Computed properties of Fe2Co3Pt3 (Pmmm)

Fe2Co3Pt3 was modelled from Fe2Co3Au3 (Pmmm; itself made from Ni3Fe by substitution) by replacing Au by Pt.

Method
VASP relaxed the cell in PBE, with PBE PAW potentials (Fe, Co, Pt), a 450 eV cutoff, Gaussian smearing of 0.1 eV. A copy was also relaxed with the machine-learned potential MACE-MPA-0.

Computing times, on virtual CPUs of a shared server
Method | k-points | One run
PBE (VASP) | 10×10×5 | 2.8 min on 16 CPUs
MACE-MPA-0 | n/a | under 1 s on 1 CPU
One run is the wall time to compute the 8-atom cell from scratch, at fixed geometry with those k-points, plus any analysis of its bands, orbitals and charges, which differs between methods.

The density of states is a broadened average over interpolated bands, and can be 20% or more from the value at the Fermi level itself. The spins were started parallel, and another order may lie lower.

Structure
The crystal is orthorhombic (Pmmm). Its primitive cell in extended XYZ format, in Å:
8
Lattice="3.777 0 0 0 3.7161 0 0 0 7.4764" pbc="T T T"
Fe 0 0 0
Fe 0 0 3.738
Co 1.888 0 1.969
Co 1.888 1.858 3.738
Co 1.888 0 5.508
Pt 1.888 1.858 0
Pt 0 1.858 1.94
Pt 0 1.858 5.537

Stability
At 0 K, MACE-MPA-0 finds no imaginary vibration in a supercell of 32 atoms.

Properties
Property | PBE | MACE-MPA-0
Formation energy (eV/atom) | −0.139 | −0.148
Spin moment per atom (μB) | 1.52 | n/a
Volume per atom (Å³) | 13.12 | 13.25
Bulk modulus (GPa) | n/a | 210
Density of states at E_F (states/eV per atom) | 0.90 | n/a

It has no band gap in PBE.